Y3Sc2In2N7 (R-3m)

Y3Sc2In2N7 was built from Y3Sc2Al2N7 (R-3m; itself made from ScN by substitution) by replacing Al by In.

The geometry is from r2SCAN (our DFT code, 500 eV cutoff) under symmetry constraints. Single-point runs followed with the hybrid HSE06 (our DFT code).

Computing times, on virtual CPUs of a shared AMD EPYC server
Method | k-points | One run
r2SCAN (our DFT code) | 8×8×8 | 93 s on 1 CPU
r2SCAN+D3(BJ)-ATM (our DFT code) | 8×8×8 | 46 s on 1 CPU
HSE06 (our DFT code) | 5×5×5 | 40 s on 4 CPUs
PBE0 (our DFT code) | 5×5×5 | 48 s on 4 CPUs
One run is the wall time to compute the 14-atom cell from scratch, at fixed geometry with those k-points, plus any analysis of its bands, orbitals and charges, which differs between methods.

For the thermal conductivity, force constants were fitted to randomly displaced supercells, with k-meshes of their own, for the phonons' Boltzmann equation with three-phonon, four-phonon and isotope scattering. The crystal is perfect, ordered and at its 0 K volume, and conduction and scattering by electrons are left out. With r2SCAN or PBEsol, half of about 90 measured crystals came within a fifth and nine in ten within a factor of 2, not counting the softest and most anharmonic, for which no value is given. Heat that tunnels between modes is added, by Wigner's formula. A random alloy can conduct several times less than an ordered one, and tens of times less if its masses differ widely. A learned potential lacks long-range dipole forces, and is typically 10 to 25% from DFT.

The crystal is trigonal (R-3m). Its primitive cell in POSCAR format:
Y3Sc2In2N7
1.0
1.6772 2.9049 0
-1.6772 2.9049 0
0 -1.9366 18.8414
N In Sc Y
7 2 2 3
Direct
0.6413 0.6413 0.9239
0.9249 0.9249 0.7747
0.2108 0.2108 0.6324
0.5 0.5 0.5
0.7892 0.7892 0.3676
0.0751 0.0751 0.2253
0.3587 0.3587 0.0761
0.5679 0.5679 0.7038
0.4321 0.4321 0.2962
0.8559 0.8559 0.5677
0.1441 0.1441 0.4323
0 0 0
0.2825 0.2825 0.8474
0.7175 0.7175 0.1526

Property | Method and value
Band gap (eV) | r2SCAN gives 1.17, HSE06 gives 1.73
Formation energy (eV/atom) | r2SCAN gives −1.412
Volume per atom (Å³) | r2SCAN gives 13.11
Mean lattice thermal conductivity at 300 K (W/(m K)) | r2SCAN gives 8.63

In r2SCAN the gap is indirect; the valence edge is mainly N p; the conduction edge is mainly Y d. PBE0 typically makes a semiconductor's gap 0.5 eV too wide. The hybrid PBE0 in our DFT code disagrees on the band gap, giving 2.41 eV. Local-orbital PBEsol in the program CP2K disagrees on the band gap, giving 0.68 eV.

At 0 K, r2SCAN finds no imaginary vibration at the zone centre.